Crystal record: Sr2PdIn2Sn4 (I4/mmm)

The starting structure is a calculated one from the Alexandria database (agm004567809).

Structure relaxed by r2SCAN in our DFT code. Relaxed separately: PBEsol (our DFT code) and the machine-learned potential SevenNet-l3i5.

Computing times, on virtual CPUs of a shared AMD EPYC server
Method | k-points | One run
r2SCAN (our DFT code) | 6×6×6 | 63 s on 1 CPU
r2SCAN (VASP) | 6×6×6 | not given
PBEsol (our DFT code) | 6×6×6 | 37 s on 1 CPU
r2SCAN+D3(BJ)-ATM (our DFT code) | 6×6×6 | 35 s on 1 CPU
HSE06 (our DFT code) | 6×6×6 | 63 s on 8 CPUs
SevenNet-l3i5 | n/a | under 1 s on 1 CPU
One run is the wall time to compute the 9-atom cell from scratch, at fixed geometry with those k-points, plus any analysis of its bands, orbitals and charges, which differs between methods.

The density of states is a broadened average over interpolated bands, and can be 20% or more from the value at the Fermi level itself.

data_Sr2PdIn2Sn4
_symmetry_space_group_name_H-M 'I4/mmm'
_symmetry_Int_Tables_number 139
_cell_length_a 7.076
_cell_length_b 7.076
_cell_length_c 9.828
_cell_angle_alpha 90
_cell_angle_beta 90
_cell_angle_gamma 90
loop_
_atom_site_label
_atom_site_fract_x
_atom_site_fract_y
_atom_site_fract_z
Sr1 0 0.5 0.25
Pd1 0 0 0
In1 0 0 0.2783
Sn1 0.2736 0.2736 0

Property | Method and value
Formation energy (eV/atom) | r2SCAN gives −0.457, PBEsol gives −0.477, SevenNet-l3i5 gives −0.446
Volume per atom (Å³) | r2SCAN gives 27.34, PBEsol gives 26.47, SevenNet-l3i5 gives 27.61
Bulk modulus (GPa) | PBEsol gives 53
Density of states at E_F (states/eV per atom) | r2SCAN gives 0.52, PBEsol gives 0.53
Shear modulus (GPa) | PBEsol gives 10
Debye temperature from elasticity (K) | PBEsol gives 139
Highest phonon at Γ (cm⁻¹) | PBEsol gives 162, SevenNet-l3i5 gives 185

It has no band gap in r2SCAN. It has none in HSE06 either.

At 0 K, PBEsol finds no imaginary vibration at the zone centre, though SevenNet-l3i5 finds almost no stiffness against one strain.